Ge2Fe2O5 (P-3m1)

This crystal was modelled from Ge2V2O5 (P-3m1; itself made from Ge2Sb2Te5 by substitution) by replacing V by Fe.

The geometry is from rev-vdW-DF2 (VASP, 520 eV cutoff) under symmetry constraints.

Computing times, on virtual CPUs of a shared server
Method | k-points | One run
rev-vdW-DF2 (VASP) | 13×13×2 | 3.4 min on 12 CPUs
One run is the wall time to compute the 9-atom cell from scratch, at fixed geometry with those k-points, plus any analysis of its bands, orbitals and charges, which differs between methods.

An atom moved by 1.2 Å as the cell relaxed, so its bonds may not be those that it was built with. The cell's proportions changed by 39% as it relaxed. A machine-learned potential finds that this structure, once disturbed, distorts and gains at least 256 meV per atom. The density of states is a broadened average over interpolated bands, and can be 20% or more from the value at the Fermi level itself. rev-vdW-DF2 often misses the gap of magnetic compounds like this one. The spins were started parallel, and another order may lie lower.

The crystal is trigonal, P-3m1 (No. 164), with a = 3.225 Å, c = 12.085 Å. Its sites are O 1a (0, 0, 0), 2d (1/3, 2/3, 0.1838), 2d (2/3, 1/3, 0.3930); Fe 2c (0, 0, 0.3987); Ge 2d (2/3, 1/3, 0.1152).

Property | rev-vdW-DF2
Formation energy (eV/atom) | −1.010
Spin moment per atom (μB) | 0.78
Volume per atom (Å³) | 12.10
Density of states at E_F (states/eV per atom) | 0.63

It has no band gap in rev-vdW-DF2, and the states at the Fermi level are mainly Fe d and O p.